Relaxed structures: Si3N4

In Si3N4, one N atom in 16 was replaced by C, O or Se. All runs used one cell of 28 atoms, in which the atoms and the lattice relaxed.

Se substituting for N in Si3N4 (I-43d), 1 in 16, spin-polarized, relaxed in PBE (VASP):
{"group": "R3", "cell": {"a": 9.399, "c": 11.371}, "sites": [["N", "3a", 0, 0, 0.0272], ["N", "3a", 0, 0, 0.5321], ["N", "3a", 0, 0, 0.7831], ["N", "9b", 0.1328, 0.341, 0.8193], ["N", "9b", 0.1354, 0.7937, 0.0771], ["N", "9b", 0.1422, 0.7878, 0.5713], ["N", "9b", 0.1491, 0.3652, 0.3225], ["Se", "3a", 0, 0, 0.2778], ["Si", "9b", 0.1258, 0.4056, 0.9619], ["Si", "9b", 0.1666, 0.7076, 0.2073], ["Si", "9b", 0.1748, 0.7173, 0.7089], ["Si", "9b", 0.1773, 0.4628, 0.4584]]}
